Relaxed structures: ScVP2O8

One point defect at a time was put into ScVP2O8: O vacancy (site 2 of 3); O vacancy (site 3 of 3); V interstitial. The perfect cell has 36 atoms. Its lattice was held, and the atoms relaxed.

ScVP2O8 (C2/m), spin-polarized, relaxed in r2SCAN+D3(BJ):
{"group": "C2/m", "cell": {"a": 7.848, "b": 5.268, "c": 6.438, "beta": 90.88}, "sites": [["O", "4i", 0.2421, 0, 0.5471], ["O", "4i", 0.2459, 0.5, 0.0582], ["O", "8j", 0.0318, 0.2579, 0.2592], ["P", "4i", 0.1466, 0.5, 0.2576], ["Sc", "2a", 0, 0, 0], ["V", "2c", 0, 0, 0.5]]}

A neutral O vacancy (site 2 of 3) in ScVP2O8 (C2/m), 36-atom cell, spin-polarized, relaxed in r2SCAN:
35
Lattice="-7.8902 0 0.0075 3.8699 -2.6381 6.4725 -0.0752 5.2762 6.4763" pbc="T T T"
O -2.013 0.097 0.356
P -2.794 0.022 1.658
O -3.696 1.3 1.682
O -1.912 0.004 2.892
V -0.003 -0.004 3.218
V -4.002 2.6 3.275
O -6.034 -0.001 3.545
O -2.093 2.614 3.572
O -0.311 -1.355 4.813
O -4.332 -1.286 4.84
O -0.309 1.356 4.81
P -1.214 2.638 4.811
P -5.321 -0.004 4.944
O -4.333 1.279 4.854
O -2.004 2.659 6.104
Sc -0.051 0.001 6.463
Sc -4.014 2.641 6.459
O -6.03 2.531 6.841
O -2.001 0.01 6.872
O -3.751 -1.266 8.12
P -2.849 0.01 8.137
O -3.748 1.286 8.132
P 1.072 2.605 8.129
O 0.184 3.889 8.125
O -3.762 4.018 8.134
O 0.179 1.321 8.162
O -2.018 0.01 9.409
O 1.944 2.623 9.374
V -4.061 2.681 9.726
O -2.161 2.663 10.046
O 3.559 1.273 11.251
O -0.389 1.37 11.271
P -1.293 2.642 11.293
O -2.089 2.625 12.581
Sc -4.098 2.633 12.925

A neutral O vacancy (site 2 of 3) in ScVP2O8 (C2/m), 36-atom cell, spin-polarized, relaxed in PBEsol:
35
Lattice="-7.9071 0 0.0056 3.8796 -2.6381 6.4142 -0.0739 5.2762 6.417" pbc="T T T"
O -2.015 0.106 0.336
P -2.793 0.024 1.648
O -3.705 1.306 1.676
O -1.903 0.005 2.886
V 0 -0.005 3.189
V -4.009 2.602 3.248
O -6.06 -0.002 3.497
O -2.109 2.614 3.519
O -4.337 -1.289 4.787
O -0.31 -1.35 4.764
O -4.338 1.282 4.801
O -0.308 1.351 4.761
P -1.222 2.637 4.764
P -5.337 -0.004 4.904
O -2.011 2.66 6.065
Sc -0.058 0 6.406
Sc -4.021 2.64 6.397
O -1.999 0.008 6.794
O -6.036 2.526 6.756
O -3.757 -1.271 8.052
P -2.848 0.01 8.068
O -3.755 1.289 8.062
O 0.183 1.315 8.092
P 1.084 2.604 8.055
O 0.188 3.892 8.055
O -3.767 4.015 8.066
O -2.009 0.009 9.345
O 1.963 2.624 9.306
V -4.068 2.68 9.637
O -2.174 2.663 9.93
O 3.569 1.276 11.141
O -0.387 1.367 11.162
P -1.301 2.643 11.185
O -2.098 2.626 12.48
Sc -4.107 2.633 12.804

A neutral O vacancy (site 2 of 3) in ScVP2O8 (C2/m), 36-atom cell, spin-polarized, relaxed in r2SCAN+D3(BJ):
35
Lattice="-7.8484 0 0.0184 3.8403 -2.6342 6.4284 -0.0839 5.2684 6.4376" pbc="T T T"
O -2.015 0.1 0.35
P -2.792 0.023 1.653
O -3.694 1.298 1.678
O -1.916 0.004 2.89
V -0.007 -0.003 3.198
V -3.986 2.596 3.263
O -5.995 -0.001 3.518
O -2.078 2.61 3.543
O -0.301 -1.352 4.785
O -4.304 -1.283 4.82
O -4.306 1.275 4.834
O -0.299 1.354 4.78
P -1.204 2.634 4.783
P -5.294 -0.005 4.921
O -1.989 2.657 6.078
Sc -0.05 0.001 6.424
Sc -4 2.638 6.428
O -2.007 0.01 6.825
O -6.019 2.523 6.802
O -3.756 -1.263 8.073
P -2.853 0.011 8.09
O -3.753 1.284 8.087
O 0.151 1.319 8.116
P 1.044 2.6 8.08
O 0.157 3.883 8.075
O -3.768 4.012 8.09
O 1.91 2.619 9.327
O -2.032 0.01 9.367
V -4.053 2.676 9.674
O -2.154 2.659 9.978
O 3.541 1.27 11.177
O -0.387 1.368 11.205
P -1.291 2.638 11.228
O -2.084 2.62 12.517
Sc -4.094 2.627 12.855

A neutral O vacancy (site 3 of 3) in ScVP2O8 (C2/m), 36-atom cell, spin-polarized, relaxed in r2SCAN:
35
Lattice="-7.8902 0 0.0075 3.8699 -2.6381 6.4725 -0.0752 5.2762 6.4763" pbc="T T T"
Sc -0.073 0.006 0.027
O -2.055 -0.062 0.452
P -2.91 -0.15 1.746
O -3.724 1.267 1.717
O -1.944 0.017 2.96
V -0.08 0.011 3.239
O -6.047 0.001 3.549
O -2.069 2.667 3.556
O -0.314 -1.374 4.808
O -4.285 -1.294 4.788
P -5.182 -0.013 4.789
O -4.248 1.248 4.766
O -0.312 1.365 4.809
P -1.204 2.645 4.807
O 1.943 0.007 6.087
O -2.015 2.644 6.09
Sc -4.005 2.545 6.371
Sc -0.063 -0.053 6.5
O -2.075 0.029 6.859
O -5.942 2.696 6.884
O 0.224 1.371 8.118
P 1.103 2.661 8.136
O 0.178 3.919 8.146
O -3.79 -1.232 8.163
P -2.866 0.028 8.15
O -3.743 1.342 8.16
O -1.999 0.02 9.396
O 1.966 2.664 9.388
V -0.086 -0.017 9.673
V -4.031 2.672 9.721
O -2.149 2.661 10.023
O -0.415 1.348 11.268
O 3.56 1.289 11.276
P -1.308 2.634 11.296
O -2.136 2.651 12.559

A neutral O vacancy (site 3 of 3) in ScVP2O8 (C2/m), 36-atom cell, spin-polarized, relaxed in PBEsol:
35
Lattice="-7.9071 0 0.0056 3.8796 -2.6381 6.4142 -0.0739 5.2762 6.417" pbc="T T T"
Sc -0.082 -0.001 0.027
O -2.06 -0.081 0.457
O -3.738 1.26 1.717
P -2.914 -0.164 1.76
O -1.929 0.031 2.971
V -0.078 0.011 3.21
O -6.072 -0.004 3.494
O -2.088 2.668 3.498
O -4.288 -1.295 4.739
P -5.201 -0.016 4.74
O -4.262 1.252 4.711
O -0.313 -1.363 4.76
O -0.307 1.366 4.756
P -1.21 2.649 4.753
O 1.941 -0.002 6.048
O -2.023 2.643 6.043
Sc -4.013 2.545 6.305
Sc -0.061 -0.051 6.449
O -2.068 0.022 6.783
O -5.952 2.692 6.799
O -3.794 -1.241 8.097
P -2.865 0.027 8.079
O -3.749 1.342 8.08
O 0.228 1.364 8.055
P 1.117 2.66 8.065
O 0.18 3.92 8.08
O -1.991 0.02 9.332
O 1.991 2.664 9.319
V -0.087 -0.016 9.585
V -4.025 2.698 9.612
O -2.15 2.672 9.9
O 3.565 1.302 11.155
O -0.408 1.351 11.158
P -1.314 2.639 11.186
O -2.152 2.65 12.452

A neutral O vacancy (site 3 of 3) in ScVP2O8 (C2/m), 36-atom cell, spin-polarized, relaxed in r2SCAN+D3(BJ):
35
Lattice="-7.8484 0 0.0184 3.8403 -2.6342 6.4284 -0.0839 5.2684 6.4376" pbc="T T T"
Sc -0.079 0.006 0.024
O -2.065 -0.071 0.443
P -2.914 -0.158 1.74
O -3.727 1.255 1.713
O -1.951 0.01 2.954
V -0.084 0.011 3.218
O -6.011 0.004 3.53
O -2.053 2.659 3.527
O -0.306 -1.371 4.779
O -4.253 -1.288 4.765
P -5.151 -0.009 4.773
O -4.221 1.252 4.753
O -0.299 1.362 4.78
P -1.19 2.641 4.778
O 1.934 0.001 6.06
O -1.994 2.64 6.063
Sc -3.985 2.56 6.35
Sc -0.073 -0.055 6.462
O -2.086 0.028 6.813
O -5.93 2.691 6.843
O -3.798 -1.23 8.117
P -2.874 0.028 8.105
O -3.748 1.341 8.115
O 0.198 1.367 8.069
P 1.076 2.656 8.084
O 0.151 3.912 8.095
O 1.933 2.661 9.339
O -2.012 0.02 9.353
V -0.101 -0.018 9.619
V -4.021 2.679 9.662
O -2.14 2.656 9.953
O -0.412 1.348 11.2
O 3.54 1.29 11.198
P -1.307 2.631 11.228
O -2.132 2.647 12.493

A neutral V interstitial in ScVP2O8 (C2/m), 36-atom cell, spin-polarized, relaxed in r2SCAN:
37
Lattice="-7.8902 0 0.0075 3.8699 -2.6381 6.4725 -0.0752 5.2762 6.4763" pbc="T T T"
O -2.038 0.047 0.358
P -2.854 0.028 1.627
O -3.74 1.299 1.668
O -1.983 0.015 2.878
V 0.057 0.028 3.164
O -5.861 0.023 3.523
O -2.049 2.676 3.545
O -4.087 -1.208 4.838
P -5.104 0.008 4.797
P -1.246 2.695 4.815
O -0.271 3.892 4.828
O -0.471 -1.255 4.876
V -2.304 0.018 4.879
O -4.096 1.232 4.861
O -0.475 1.306 4.86
O 1.985 -0.003 6.06
O -2.057 2.707 6.099
Sc -4.048 2.727 6.523
Sc -0.1 5.206 6.505
Sc 0.066 0.052 6.59
O -2.017 0.035 6.901
O -6.041 2.599 6.862
O -3.802 -1.252 8.04
O -3.815 1.282 8.072
O 0.146 3.912 8.097
O -3.822 4.038 8.129
P -2.921 0.017 8.152
O 0.127 1.398 8.153
P 1.058 2.65 8.152
O -2.135 0 9.428
O 1.871 2.677 9.414
V -0.154 0.06 9.727
V -4.05 2.606 9.694
O -2.086 2.636 10.014
O -0.336 1.427 11.336
P -1.305 2.629 11.3
O -2.137 2.611 12.57

A neutral V interstitial in ScVP2O8 (C2/m), 36-atom cell, spin-polarized, relaxed in PBEsol:
37
Lattice="-7.9071 0 0.0056 3.8796 -2.6381 6.4142 -0.0739 5.2762 6.417" pbc="T T T"
O -2.039 0.049 0.33
P -2.862 0.027 1.601
O -3.757 1.3 1.654
O -1.982 0.015 2.857
V 0.033 0.024 3.145
O -5.911 0.021 3.485
O -2.055 2.686 3.474
P -5.118 0.007 4.747
O -4.073 -1.203 4.774
O -0.489 -1.237 4.816
V -2.301 0.017 4.829
O -4.08 1.226 4.791
O -0.494 1.289 4.801
P -1.261 2.698 4.759
O -0.263 3.888 4.777
O 2.003 0 6.031
O -2.068 2.71 6.053
Sc -0.095 5.209 6.448
Sc 0.063 0.064 6.535
Sc -4.06 2.714 6.462
O -2.024 0.03 6.828
O -6.054 2.6 6.787
O -3.803 -1.266 7.998
O -3.824 1.278 8.017
O 0.156 3.927 8.047
P -2.917 0.013 8.099
O 0.122 1.407 8.097
P 1.074 2.656 8.095
O -3.835 4.033 8.054
O -2.108 -0.004 9.367
O 1.896 2.683 9.359
V -0.136 0.057 9.636
V -4.05 2.61 9.605
O -2.094 2.629 9.885
O -0.328 1.429 11.221
P -1.318 2.626 11.182
O -2.145 2.606 12.464

A neutral V interstitial in ScVP2O8 (C2/m), 36-atom cell, spin-polarized, relaxed in r2SCAN+D3(BJ):
37
Lattice="-7.8484 0 0.0184 3.8403 -2.6342 6.4284 -0.0839 5.2684 6.4376" pbc="T T T"
O -2.045 0.049 0.34
P -2.852 0.028 1.613
O -3.738 1.297 1.664
O -1.977 0.015 2.859
V 0.054 0.029 3.143
O -5.826 0.022 3.497
O -2.039 2.67 3.515
O -0.46 -1.251 4.85
O -4.06 -1.209 4.812
P -5.075 0.006 4.773
O -4.07 1.231 4.837
O -0.466 1.304 4.83
P -1.239 2.69 4.786
O -0.264 3.886 4.797
V -2.289 0.018 4.856
O 1.98 -0.005 6.028
O -2.044 2.702 6.072
Sc -4.039 2.72 6.487
Sc -0.113 5.2 6.462
Sc 0.064 0.058 6.553
O -6.034 2.587 6.823
O -2.016 0.036 6.872
O -3.807 -1.25 7.995
O -3.82 1.279 8.03
O 0.121 3.907 8.048
P -2.927 0.017 8.115
O 0.096 1.399 8.113
P 1.03 2.646 8.106
O -3.828 4.033 8.083
O -2.154 -0.002 9.399
O 1.841 2.676 9.368
V -4.039 2.604 9.641
V -0.172 0.058 9.672
O -2.076 2.634 9.944
P -1.303 2.627 11.233
O -0.334 1.426 11.269
O -2.134 2.606 12.503
